Relaxed structures: BaNi2As2

Films of BaNi2As2 with (001) faces were cut to different thicknesses. Each has the bulk's composition, and bare surfaces. Indices refer to the conventional cell of the ordered crystal (C2/m). On the tetragonal axes of the simpler crystal in which Ni and Ba aren't told apart, (001) is of the type {101}. The in-plane lattice was held at the bulk's, and all atoms relaxed.

The (001) surface of BaNi2As2 (C2/m), 3.9 Å film, relaxed in PBE (VASP):
5
Lattice="4.1693 0 0 -2.0846 6.2258 0 0 0 15.856" pbc="T T F"
As 2.085 0.979 6.523
Ni 0 1.694 7.189
Ba 2.085 4.85 7.928
Ni 2.085 1.78 8.667
As 0 2.495 9.333

The (001) surface of BaNi2As2 (C2/m), 7.9 Å film, relaxed in PBE (VASP):
10
Lattice="4.1693 0 0 -2.0846 6.2258 0 0 0 19.806" pbc="T T F"
As 2.085 1.619 6.518
Ni 0 2.186 7.33
Ba 2.085 5.104 7.608
Ni 2.085 1.737 8.843
As 0 2.415 9.632
As 0 5.908 10.174
Ni 0 0.361 10.963
Ba 2.085 3.219 12.198
Ni 0 6.138 12.476
As 0 0.478 13.288

The (001) surface of BaNi2As2 (C2/m), 11.8 Å film, relaxed in PBE (VASP):
15
Lattice="4.1693 0 0 -2.0846 6.2258 0 0 0 23.7559" pbc="T T F"
As 2.085 1.34 6.485
Ni 0 1.971 7.232
Ba 2.085 4.968 7.705
Ni 2.085 1.55 8.817
As 0 2.45 9.463
As 0 5.944 10.381
Ni 0 0.635 11.038
Ba 2.085 3.474 11.878
Ni 2.085 0.087 12.718
As 0 1.003 13.375
As 0 4.497 14.293
Ni 2.085 5.398 14.939
Ba 2.085 1.98 16.051
Ni 0 4.977 16.524
As 2.085 5.607 17.271
